Relaxed structures: LiMnO2

Shear strain was applied to LiMnO2 between [001] and [010]. The strain is the decrease of the right angle between them, in hundredths of a radian. Only the atoms relaxed in the strained cells.

LiMnO2 (P2/c), spin-polarized, relaxed in PBE (VASP):
{"group": "P2/c", "cell": {"a": 2.798, "b": 5.733, "c": 5.462, "beta": 120.79}, "sites": [["Li", "2e", 0, 0.3807, 0.75], ["Mn", "2e", 0, 0.1329, 0.25], ["O", "2f", 0.5, 0.1029, 0.75], ["O", "2f", 0.5, 0.3581, 0.25]]}

LiMnO2 (P2/c), +1.5% shear strain between [001] and [010], spin-polarized, relaxed in PBE (VASP):
{"group": "P-1", "cell": {"a": 2.798, "b": 4.692, "c": 5.733, "alpha": 89.14, "beta": 90.0, "gamma": 89.97}, "sites": [["Li", "2i", 0.2499, 0.251, 0.3807], ["Mn", "2i", 0.2495, 0.2503, 0.8671], ["O", "2i", 0.2503, 0.7483, 0.358], ["O", "2i", 0.2506, 0.7507, 0.8971]]}

LiMnO2 (P2/c), +3% shear strain between [001] and [010], spin-polarized, relaxed in PBE (VASP):
{"group": "P-1", "cell": {"a": 2.798, "b": 4.693, "c": 5.734, "alpha": 88.28, "beta": 90.0, "gamma": 89.97}, "sites": [["Li", "2i", 0.2498, 0.252, 0.3809], ["Mn", "2i", 0.249, 0.2506, 0.8671], ["O", "2i", 0.2506, 0.7466, 0.3579], ["O", "2i", 0.2512, 0.7514, 0.8971]]}

LiMnO2 (P2/c), +4.5% shear strain between [001] and [010], spin-polarized, relaxed in PBE (VASP):
{"group": "P-1", "cell": {"a": 2.798, "b": 4.693, "c": 5.734, "alpha": 87.42, "beta": 90.0, "gamma": 89.97}, "sites": [["Li", "2i", 0.2497, 0.2532, 0.381], ["Mn", "2i", 0.2485, 0.2509, 0.8673], ["O", "2i", 0.2509, 0.7448, 0.3578], ["O", "2i", 0.2518, 0.7521, 0.8969]]}
